Monoclinic Al5N2Sb3 from first principles

Al5N2Sb3 was modelled from Ga5As2Sb3 (Cm; itself made from GaSb by substitution) by replacing As by N, then replacing Ga by Al.

Method
r2SCAN: meta-GGA DFT (VASP), gave the structure
PBEsol: plane-wave DFT (VASP), relaxed for itself
PET-MAD-S 1.6: machine-learned potential, relaxed for itself

Computing times, on virtual CPUs of a shared Intel Xeon server
Method | k-points | One run
r2SCAN (VASP) | 8×8×8 | 5.7 min on 4 CPUs
PBEsol (VASP) | 8×8×8 | 2.1 min on 4 CPUs
PET-MAD-S 1.6 | n/a | under 1 s on 1 CPU
One run is the wall time to compute the 10-atom cell from scratch, at fixed geometry with those k-points, plus any analysis of its bands, orbitals and charges, which differs between methods.

An atom moved by 1.5 Å as the cell relaxed, so its bonds may not be those that it was built with. The cell's proportions changed by 63% as it relaxed. The density of states is a broadened average over interpolated bands, and can be 20% or more from the value at the Fermi level itself.

Structure
data_Al5N2Sb3
_symmetry_space_group_name_H-M 'Cm'
_symmetry_Int_Tables_number 8
_cell_length_a 12.154
_cell_length_b 3.177
_cell_length_c 11.025
_cell_angle_alpha 90
_cell_angle_beta 110.3
_cell_angle_gamma 90
loop_
_atom_site_label
_atom_site_fract_x
_atom_site_fract_y
_atom_site_fract_z
Al1 0.9596 0 0.8794
Al2 0.6675 0 0.273
Al3 0.664 0 0.8632
Al4 0.238 0 0.1176
Al5 0.2697 0 0.6925
N1 0.1384 0 0.9427
N2 0.7834 0 0.7911
Sb1 0.4515 0 0.0909
Sb2 0.4707 0 0.6502
Sb3 0.107 0 0.4495

Stability
At 0 K, PET-MAD-S 1.6 finds no imaginary vibration in a supercell of 80 atoms.

Properties
Method | Formation energy (eV/atom) | Volume per atom (Å³) | Bulk modulus (GPa) | Density of states at E_F (states/eV per atom)
r2SCAN | −0.439 | 19.96 | n/a | 0.22
PBEsol | −0.386 | 19.39 | n/a | 0.24
PET-MAD-S 1.6 | −0.396 | 19.65 | 58 | n/a

It has no band gap in r2SCAN.